Relaxed structures: TaNb4CN4

Shear strain was applied to TaNb4CN4 between [11-20] and [0001]. The strain is the decrease of the right angle between them, in hundredths of a radian. Only the atoms relaxed in the strained cells.

TaNb4CN4 (P3m1), +2.25% shear strain between [11-20] and [0001], relaxed in PBE (VASP):
10
Lattice="1.4884 0.0167 2.5779 1.4884 0.0167 -2.5779 0.162 14.3958 0" pbc="T T T"
Nb 2.989 1.492 -0.001
Nb 0.051 4.307 -0.001
Nb 0.088 7.195 0
Nb 0.114 10.071 0
Ta 3.115 12.989 0
C 1.52 2.899 0.86
N 1.566 5.813 0.86
N 1.591 8.658 0.86
N 1.616 11.532 0.86
N 1.637 14.37 0.86

TaNb4CN4 (P3m1), +4.5% shear strain between [11-20] and [0001], relaxed in PBE (VASP):
10
Lattice="1.4884 0.0335 2.5779 1.4884 0.0335 -2.5779 0.3239 14.3958 0" pbc="T T T"
Nb 3.002 1.526 -0.004
Nb 0.102 4.307 -0.004
Nb 0.177 7.196 -0.001
Nb 0.229 10.071 0
Ta 3.253 13.022 -0.001
C 1.551 2.916 0.86
N 1.643 5.832 0.862
N 1.693 8.675 0.862
N 1.742 11.549 0.862
N 1.785 14.385 0.862

TaNb4CN4 (P3m1), +6.75% shear strain between [11-20] and [0001], relaxed in PBE (VASP):
10
Lattice="1.4884 0.0502 2.5779 1.4884 0.0502 -2.5779 0.4859 14.3958 0" pbc="T T T"
Nb 3.014 1.56 -0.01
Nb 0.152 4.306 -0.011
Nb 0.267 7.196 -0.001
Nb 0.343 10.071 0
Ta 3.391 13.055 -0.001
C 1.581 2.933 0.86
N 1.723 5.851 0.865
N 1.796 8.693 0.866
N 1.869 11.565 0.865
N 1.931 14.399 0.865
